Relaxed structures: LuBiAl2O6

Biaxial strain was applied to LuBiAl2O6 in the (0001) plane. Positive strain is tensile. The atoms and the rest of the lattice relaxed, so that the only stress is the imposed one.

LuBiAl2O6 (R3), -2.4% biaxial strain in the (0001) plane, relaxed in PBE (VASP):
{"group": "R3", "cell": {"a": 5.213, "c": 13.399}, "sites": [["Al", "3a", 0, 0, 0.1494], ["Al", "3a", 0, 0, 0.6493], ["Bi", "3a", 0, 0, 0.3817], ["Lu", "3a", 0, 0, 0.8758], ["O", "9b", 0.0072, 0.4241, 0.907], ["O", "9b", 0.0086, 0.5581, 0.4076]]}

LuBiAl2O6 (R3), -1.2% biaxial strain in the (0001) plane, relaxed in PBE (VASP):
{"group": "R3", "cell": {"a": 5.278, "c": 13.297}, "sites": [["Al", "3a", 0, 0, 0.1488], ["Al", "3a", 0, 0, 0.649], ["Bi", "3a", 0, 0, 0.382], ["Lu", "3a", 0, 0, 0.8765], ["O", "9b", 0.0076, 0.4225, 0.907], ["O", "9b", 0.0091, 0.5611, 0.4076]]}

LuBiAl2O6 (R3), +1.2% biaxial strain in the (0001) plane, relaxed in PBE (VASP):
{"group": "R3", "cell": {"a": 5.406, "c": 13.112}, "sites": [["Al", "3a", 0, 0, 0.3516], ["Al", "3a", 0, 0, 0.8522], ["Bi", "3a", 0, 0, 0.6179], ["Lu", "3a", 0, 0, 0.1224], ["O", "9b", 0.0863, 0.3418, 0.4262], ["O", "9b", 0.1098, 0.7667, 0.9257]]}

LuBiAl2O6 (R3), +2.4% biaxial strain in the (0001) plane, relaxed in PBE (VASP):
{"group": "R3", "cell": {"a": 5.47, "c": 13.029}, "sites": [["Al", "3a", 0, 0, 0.3518], ["Al", "3a", 0, 0, 0.8527], ["Bi", "3a", 0, 0, 0.6179], ["Lu", "3a", 0, 0, 0.122], ["O", "9b", 0.0851, 0.3423, 0.4261], ["O", "9b", 0.1078, 0.7643, 0.9257]]}

LuBiAl2O6 (R3), +2.4% biaxial strain in the (0001) plane, other dimensions held, relaxed in PBE (VASP):
{"group": "R3", "cell": {"a": 5.47, "c": 13.202}, "sites": [["Al", "3a", 0, 0, 0.3517], ["Al", "3a", 0, 0, 0.853], ["Bi", "3a", 0, 0, 0.6205], ["Lu", "3a", 0, 0, 0.1245], ["O", "9b", 0.0849, 0.3428, 0.4252], ["O", "9b", 0.1088, 0.7648, 0.9248]]}
